Relaxed structures: WS2

A uniaxial stress strained a sheet of WS2 in its plane, at right angles to a shortest lattice vector. Positive strain is tensile. The atoms and the rest of the lattice relaxed, so that the only stress is the imposed one.

A sheet of WS2, +0.8% uniaxial strain in its plane, at right angles to a shortest lattice vector, relaxed in PBE (VASP):
3
Lattice="0 3.1814 0 -2.782 -1.5907 0 0 0 16.0991" pbc="T T F"
S -1.856 0 6.481
W -0.925 1.591 8.05
S -1.856 0 9.618

A sheet of WS2, +1.6% uniaxial strain in its plane, at right angles to a shortest lattice vector, relaxed in PBE (VASP):
3
Lattice="0 3.1763 0 -2.804 -1.5882 0 0 0 16.0991" pbc="T T F"
S -1.871 0 6.485
W -0.931 1.588 8.05
S -1.871 0 9.614

A sheet of WS2, +3.2% uniaxial strain in its plane, at right angles to a shortest lattice vector, relaxed in PBE (VASP):
3
Lattice="0 3.1665 0 -2.8482 -1.5833 0 0 0 16.0991" pbc="T T F"
S -1.902 0 6.492
W -0.942 1.583 8.05
S -1.902 0 9.607

A sheet of WS2, +3.2% uniaxial strain in its plane, at right angles to a shortest lattice vector, other dimensions held, relaxed in PBE (VASP):
3
Lattice="0 3.1868 0 -2.8482 -1.5934 0 0 0 16.0991" pbc="T T F"
S -1.902 0 6.496
W -0.943 1.593 8.05
S -1.902 0 9.603
